Computed properties of V3Zn (Cmmm)

The starting structure is a calculated one from the Alexandria database (agm005543043).

How was it computed?
The geometry is from r2SCAN (our DFT code, 500 eV cutoff) under symmetry constraints. Values from the hybrid HSE06 (our DFT code) follow a separate relaxation.

Computing times, on virtual CPUs of a shared AMD EPYC server
Method | k-points | One run
r2SCAN (our DFT code) | 16×16×5 | 51 s on 1 CPU
SCAN (VASP) | 16×16×5 | not given
MS-B86bl (VASP) | 16×16×5 | not given
HSE12s (our DFT code) | 13×13×4 | 37 s on 4 CPUs
HSE06 (our DFT code) | 13×13×4 | 37 s on 4 CPUs
One run is the wall time to compute the 4-atom cell from scratch, at fixed geometry with those k-points, plus any analysis of its bands, orbitals and charges, which differs between methods.

The plasma energy is the unscreened one, from the bands' slopes on the Fermi surface, which was sampled on a fine grid of its own, and not on the k-mesh. It is not the plasmon's energy, which is shifted by transitions between bands. Among metals that have been measured, Drude fits to optical data mostly come within 10% of such values for simple and noble metals. They are up to about 40% lower for transition metals and their compounds, and lower still for strongly correlated ones. The mean over directions is a root mean square. The resistivity is only the part that phonons cause in a perfect, ordered crystal, by the Boltzmann equation with harmonic phonons and no thermal expansion. In tests, half of 74 compounds measured 1.1 to 2 times r2SCAN's value, or 1.2 to 2.1 times PBEsol's, in part from their defects. A quarter measured more, carbides often several times as much, and a few about a third less than was computed. The mean over directions is the inverse of the mean conductivity, and is near a polycrystal's value. HSE06 tends to make a metal's bands too wide and its moments too large, so a GGA is often nearer to measurement.

Where are the atoms?
The crystal is orthorhombic (Cmmm). Its primitive cell in extended XYZ format, in Å:
4
Lattice="1.5499 -1.9958 0 1.5499 1.9958 0 0 0 8.6148" pbc="T T T"
V 0 0 0
V 1.55 0 2.117
V 1.55 0 6.498
Zn 0 0 4.307

What does the calculation predict?
Method | Formation energy (eV/atom) | Volume per atom (Å³) | Resistivity from phonons at 300 K (mean over directions), in μΩ cm | Drude plasma energy (mean over directions), in eV
r2SCAN | −0.039 | 13.32 | 27.7 | 5.20
HSE06 | −0.052 | 13.28 | n/a | n/a

It has no band gap in r2SCAN, and the states at the Fermi level are mainly V d. It has none in HSE12s or HSE06 either.

What is known of its stability?
At 0 K, r2SCAN finds no imaginary vibration in a supercell of 200 atoms.